Relaxed structures: WAl5

Biaxial strain was applied to WAl5 in the (10-10) plane. Positive strain is tensile. Indices refer to the conventional cell of the ordered crystal (R32). On the hexagonal axes of the simpler crystal in which Al and W aren't told apart, (10-10) is of the type {11-20}. The atoms and the rest of the lattice relaxed, so that the only stress is the imposed one.

WAl5 (R32), relaxed in r2SCAN (our DFT code):
{"group": "R32", "cell": {"a": 4.893, "c": 13.127}, "sites": [["Al", "6c", 0, 0, 0.3376], ["Al", "9e", 0, 0.6577, 0.5], ["W", "3a", 0, 0, 0]]}

WAl5 (R32), relaxed in PBEsol (Quantum ESPRESSO):
{"group": "R32", "cell": {"a": 4.9, "c": 13.111}, "sites": [["Al", "6c", 0, 0, 0.3378], ["Al", "9e", 0, 0.6567, 0.5], ["W", "3a", 0, 0, 0]]}

WAl5 (R32), relaxed in LDA+SOC (our DFT code):
{"group": "R32", "cell": {"a": 4.866, "c": 13.0}, "sites": [["Al", "6c", 0, 0, 0.3379], ["Al", "9e", 0, 0.6561, 0.5], ["W", "3a", 0, 0, 0]]}

WAl5 (R32), relaxed in r2SCAN+SOC (our DFT code):
{"group": "R32", "cell": {"a": 4.892, "c": 13.126}, "sites": [["Al", "6c", 0, 0, 0.3375], ["Al", "9e", 0, 0.6577, 0.5], ["W", "3a", 0, 0, 0]]}

WAl5 (R32), relaxed in OFR2 (VASP):
{"group": "R32", "cell": {"a": 4.882, "c": 13.098}, "sites": [["Al", "6c", 0, 0, 0.3375], ["Al", "9e", 0, 0.6574, 0.5], ["W", "3a", 0, 0, 0]]}

WAl5 (R32), relaxed in HSE06 (our DFT code):
{"group": "R32", "cell": {"a": 4.908, "c": 13.107}, "sites": [["Al", "6c", 0, 0, 0.3382], ["Al", "9e", 0, 0.6559, 0.5], ["W", "3a", 0, 0, 0]]}

WAl5 (R32), -2% biaxial strain in the (10-10) plane, relaxed in r2SCAN (our DFT code):
{"group": "C2", "cell": {"a": 8.599, "b": 4.795, "c": 5.151, "beta": 123.65}, "sites": [["Al", "2b", 0, 0.8449, 0.5], ["Al", "4c", 0.1619, 0.4964, 0.9865], ["Al", "4c", 0.1714, 0.3326, 0.4984], ["W", "2a", 0, 0.9972, 0]]}

WAl5 (R32), -2% biaxial strain in the (10-10) plane, relaxed in PBEsol (Quantum ESPRESSO):
{"group": "C2", "cell": {"a": 8.612, "b": 4.802, "c": 5.15, "beta": 123.73}, "sites": [["Al", "2b", 0, 0.8456, 0.5], ["Al", "4c", 0.1617, 0.4965, 0.986], ["Al", "4c", 0.172, 0.3319, 0.4987], ["W", "2a", 0, 0.9976, 0]]}

WAl5 (R32), -2% biaxial strain in the (10-10) plane, relaxed in LDA+SOC (our DFT code):
{"group": "C2", "cell": {"a": 8.554, "b": 4.769, "c": 5.109, "beta": 123.78}, "sites": [["Al", "2b", 0, 0.8463, 0.5], ["Al", "4c", 0.1614, 0.4965, 0.9854], ["Al", "4c", 0.1724, 0.3315, 0.4988], ["W", "2a", 0, 0.9977, 0]]}

WAl5 (R32), -2% biaxial strain in the (10-10) plane, relaxed in r2SCAN+SOC (our DFT code):
{"group": "C2", "cell": {"a": 8.596, "b": 4.794, "c": 5.151, "beta": 123.65}, "sites": [["Al", "2b", 0, 0.8449, 0.5], ["Al", "4c", 0.162, 0.4964, 0.9866], ["Al", "4c", 0.1714, 0.3325, 0.4984], ["W", "2a", 0, 0.9972, 0]]}

WAl5 (R32), -2% biaxial strain in the (10-10) plane, relaxed in OFR2 (VASP):
{"group": "C2", "cell": {"a": 8.583, "b": 4.785, "c": 5.141, "beta": 123.66}, "sites": [["Al", "2b", 0, 0.8448, 0.5], ["Al", "4c", 0.162, 0.4965, 0.9868], ["Al", "4c", 0.1716, 0.3324, 0.4986], ["W", "2a", 0, 0.9974, 0]]}

WAl5 (R32), -2% biaxial strain in the (10-10) plane, relaxed in HSE06 (our DFT code):
{"group": "C2", "cell": {"a": 8.652, "b": 4.81, "c": 5.146, "beta": 123.69}, "sites": [["Al", "2b", 0, 0.8471, 0.5], ["Al", "4c", 0.1608, 0.4961, 0.9835], ["Al", "4c", 0.1728, 0.3315, 0.4984], ["W", "2a", 0, 0.9977, 0]]}

WAl5 (R32), -1% biaxial strain in the (10-10) plane, relaxed in r2SCAN (our DFT code):
{"group": "C2", "cell": {"a": 8.531, "b": 4.844, "c": 5.179, "beta": 123.24}, "sites": [["Al", "2b", 0, 0.8434, 0.5], ["Al", "4c", 0.1622, 0.4984, 0.987], ["Al", "4c", 0.1713, 0.3305, 0.4993], ["W", "2a", 0, 0.9988, 0]]}

WAl5 (R32), -1% biaxial strain in the (10-10) plane, relaxed in PBEsol (Quantum ESPRESSO):
{"group": "C2", "cell": {"a": 8.544, "b": 4.851, "c": 5.177, "beta": 123.31}, "sites": [["Al", "2b", 0, 0.8443, 0.5], ["Al", "4c", 0.162, 0.4984, 0.9864], ["Al", "4c", 0.1718, 0.3299, 0.4994], ["W", "2a", 0, 0.999, 0]]}

WAl5 (R32), -1% biaxial strain in the (10-10) plane, relaxed in LDA+SOC (our DFT code):
{"group": "C2", "cell": {"a": 8.485, "b": 4.818, "c": 5.136, "beta": 123.36}, "sites": [["Al", "2b", 0, 0.8449, 0.5], ["Al", "4c", 0.1617, 0.4984, 0.9859], ["Al", "4c", 0.1721, 0.3296, 0.4994], ["W", "2a", 0, 0.9991, 0]]}

WAl5 (R32), -1% biaxial strain in the (10-10) plane, relaxed in r2SCAN+SOC (our DFT code):
{"group": "C2", "cell": {"a": 8.528, "b": 4.843, "c": 5.179, "beta": 123.24}, "sites": [["Al", "2b", 0, 0.8434, 0.5], ["Al", "4c", 0.1622, 0.4984, 0.9871], ["Al", "4c", 0.1713, 0.3305, 0.4993], ["W", "2a", 0, 0.9988, 0]]}

WAl5 (R32), -1% biaxial strain in the (10-10) plane, relaxed in OFR2 (VASP):
{"group": "C2", "cell": {"a": 8.514, "b": 4.833, "c": 5.168, "beta": 123.25}, "sites": [["Al", "2b", 0, 0.8435, 0.5], ["Al", "4c", 0.1622, 0.4983, 0.9872], ["Al", "4c", 0.1714, 0.3305, 0.4993], ["W", "2a", 0, 0.9989, 0]]}

WAl5 (R32), -1% biaxial strain in the (10-10) plane, relaxed in HSE06 (our DFT code):
{"group": "C2", "cell": {"a": 8.562, "b": 4.859, "c": 5.181, "beta": 123.39}, "sites": [["Al", "2b", 0, 0.8452, 0.5], ["Al", "4c", 0.1613, 0.4984, 0.9847], ["Al", "4c", 0.1723, 0.3295, 0.4994], ["W", "2a", 0, 0.9991, 0]]}

WAl5 (R32), +1% biaxial strain in the (10-10) plane, relaxed in r2SCAN (our DFT code):
{"group": "C2", "cell": {"a": 8.427, "b": 4.942, "c": 5.237, "beta": 122.46}, "sites": [["Al", "2b", 0, 0.8416, 0.5], ["Al", "4c", 0.1627, 0.5013, 0.9875], ["Al", "4c", 0.171, 0.3275, 0.5007], ["W", "2a", 0, 0.0008, 0]]}

WAl5 (R32), +1% biaxial strain in the (10-10) plane, relaxed in PBEsol (Quantum ESPRESSO):
{"group": "C2", "cell": {"a": 8.439, "b": 4.949, "c": 5.235, "beta": 122.53}, "sites": [["Al", "2b", 0, 0.8426, 0.5], ["Al", "4c", 0.1626, 0.5013, 0.9871], ["Al", "4c", 0.1715, 0.3271, 0.5005], ["W", "2a", 0, 0.0006, 0]]}

WAl5 (R32), +1% biaxial strain in the (10-10) plane, relaxed in LDA+SOC (our DFT code):
{"group": "C2", "cell": {"a": 8.381, "b": 4.915, "c": 5.193, "beta": 122.56}, "sites": [["Al", "2b", 0, 0.8433, 0.5], ["Al", "4c", 0.1624, 0.5013, 0.9866], ["Al", "4c", 0.1718, 0.3268, 0.5005], ["W", "2a", 0, 0.0006, 0]]}

WAl5 (R32), +1% biaxial strain in the (10-10) plane, relaxed in r2SCAN+SOC (our DFT code):
{"group": "C2", "cell": {"a": 8.426, "b": 4.941, "c": 5.237, "beta": 122.45}, "sites": [["Al", "2b", 0, 0.8416, 0.5], ["Al", "4c", 0.1628, 0.5013, 0.9876], ["Al", "4c", 0.1711, 0.3275, 0.5006], ["W", "2a", 0, 0.0008, 0]]}

WAl5 (R32), +1% biaxial strain in the (10-10) plane, relaxed in OFR2 (VASP):
{"group": "C2", "cell": {"a": 8.407, "b": 4.931, "c": 5.226, "beta": 122.45}, "sites": [["Al", "2b", 0, 0.8418, 0.5], ["Al", "4c", 0.1627, 0.5014, 0.9876], ["Al", "4c", 0.1711, 0.3273, 0.5006], ["W", "2a", 0, 0.0007, 0]]}

WAl5 (R32), +1% biaxial strain in the (10-10) plane, relaxed in HSE06 (our DFT code):
{"group": "C2", "cell": {"a": 8.452, "b": 4.957, "c": 5.234, "beta": 122.53}, "sites": [["Al", "2b", 0, 0.8435, 0.5], ["Al", "4c", 0.1622, 0.5013, 0.9858], ["Al", "4c", 0.1718, 0.3267, 0.5006], ["W", "2a", 0, 0.0005, 0]]}

WAl5 (R32), +2% biaxial strain in the (10-10) plane, relaxed in r2SCAN (our DFT code):
{"group": "C2", "cell": {"a": 8.386, "b": 4.991, "c": 5.267, "beta": 122.07}, "sites": [["Al", "2b", 0, 0.8412, 0.5], ["Al", "4c", 0.163, 0.5024, 0.9877], ["Al", "4c", 0.1709, 0.3264, 0.5013], ["W", "2a", 0, 0.0013, 0]]}

WAl5 (R32), +2% biaxial strain in the (10-10) plane, relaxed in PBEsol (Quantum ESPRESSO):
{"group": "C2", "cell": {"a": 8.398, "b": 4.998, "c": 5.264, "beta": 122.14}, "sites": [["Al", "2b", 0, 0.8422, 0.5], ["Al", "4c", 0.1629, 0.5023, 0.9873], ["Al", "4c", 0.1713, 0.3261, 0.501], ["W", "2a", 0, 0.001, 0]]}

WAl5 (R32), +2% biaxial strain in the (10-10) plane, relaxed in LDA+SOC (our DFT code):
{"group": "C2", "cell": {"a": 8.338, "b": 4.964, "c": 5.221, "beta": 122.17}, "sites": [["Al", "2b", 0, 0.843, 0.5], ["Al", "4c", 0.1628, 0.5024, 0.9868], ["Al", "4c", 0.1716, 0.3257, 0.5009], ["W", "2a", 0, 0.0008, 0]]}

WAl5 (R32), +2% biaxial strain in the (10-10) plane, relaxed in r2SCAN+SOC (our DFT code):
{"group": "C2", "cell": {"a": 8.385, "b": 4.99, "c": 5.266, "beta": 122.06}, "sites": [["Al", "2b", 0, 0.8412, 0.5], ["Al", "4c", 0.163, 0.5023, 0.9878], ["Al", "4c", 0.171, 0.3264, 0.5013], ["W", "2a", 0, 0.0013, 0]]}

WAl5 (R32), +2% biaxial strain in the (10-10) plane, relaxed in OFR2 (VASP):
{"group": "C2", "cell": {"a": 8.365, "b": 4.98, "c": 5.254, "beta": 122.05}, "sites": [["Al", "2b", 0, 0.8415, 0.5], ["Al", "4c", 0.163, 0.5028, 0.9877], ["Al", "4c", 0.171, 0.3259, 0.5011], ["W", "2a", 0, 0.0012, 0]]}

WAl5 (R32), +2% biaxial strain in the (10-10) plane, relaxed in HSE06 (our DFT code):
{"group": "C2", "cell": {"a": 8.41, "b": 5.006, "c": 5.261, "beta": 122.1}, "sites": [["Al", "2b", 0, 0.8432, 0.5], ["Al", "4c", 0.1626, 0.5025, 0.9861], ["Al", "4c", 0.1716, 0.3256, 0.5011], ["W", "2a", 0, 0.0005, 0]]}

WAl5 (R32), +2% biaxial strain in the (10-10) plane, other dimensions held, relaxed in r2SCAN (our DFT code):
{"group": "C2", "cell": {"a": 8.474, "b": 4.991, "c": 5.282, "beta": 122.33}, "sites": [["Al", "2b", 0, 0.8425, 0.5], ["Al", "4c", 0.1627, 0.5016, 0.9871], ["Al", "4c", 0.1714, 0.3268, 0.5007], ["W", "2a", 0, 0.0007, 0]]}

WAl5 (R32), +2% biaxial strain in the (10-10) plane, other dimensions held, relaxed in PBEsol (Quantum ESPRESSO):
{"group": "C2", "cell": {"a": 8.487, "b": 4.998, "c": 5.28, "beta": 122.4}, "sites": [["Al", "2b", 0, 0.8436, 0.5], ["Al", "4c", 0.1626, 0.5016, 0.9866], ["Al", "4c", 0.1718, 0.3264, 0.5005], ["W", "2a", 0, 0.0005, 0]]}

WAl5 (R32), +2% biaxial strain in the (10-10) plane, other dimensions held, relaxed in LDA+SOC (our DFT code):
{"group": "C2", "cell": {"a": 8.429, "b": 4.964, "c": 5.237, "beta": 122.44}, "sites": [["Al", "2b", 0, 0.8444, 0.5], ["Al", "4c", 0.1624, 0.5015, 0.986], ["Al", "4c", 0.1722, 0.3261, 0.5005], ["W", "2a", 0, 0.0004, 0]]}

WAl5 (R32), +2% biaxial strain in the (10-10) plane, other dimensions held, relaxed in r2SCAN+SOC (our DFT code):
{"group": "C2", "cell": {"a": 8.473, "b": 4.99, "c": 5.282, "beta": 122.33}, "sites": [["Al", "2b", 0, 0.8425, 0.5], ["Al", "4c", 0.1628, 0.5016, 0.9872], ["Al", "4c", 0.1714, 0.3268, 0.5008], ["W", "2a", 0, 0.0008, 0]]}

WAl5 (R32), +2% biaxial strain in the (10-10) plane, other dimensions held, relaxed in OFR2 (VASP):
{"group": "C2", "cell": {"a": 8.456, "b": 4.98, "c": 5.27, "beta": 122.33}, "sites": [["Al", "2b", 0, 0.8431, 0.5], ["Al", "4c", 0.1626, 0.5018, 0.9869], ["Al", "4c", 0.1716, 0.3263, 0.5006], ["W", "2a", 0, 0.0007, 0]]}

WAl5 (R32), +2% biaxial strain in the (10-10) plane, other dimensions held, relaxed in HSE06 (our DFT code):
{"group": "C2", "cell": {"a": 8.501, "b": 5.006, "c": 5.281, "beta": 122.45}, "sites": [["Al", "2b", 0, 0.8444, 0.5], ["Al", "4c", 0.1622, 0.5016, 0.9853], ["Al", "4c", 0.1722, 0.326, 0.5006], ["W", "2a", 0, 0.0003, 0]]}
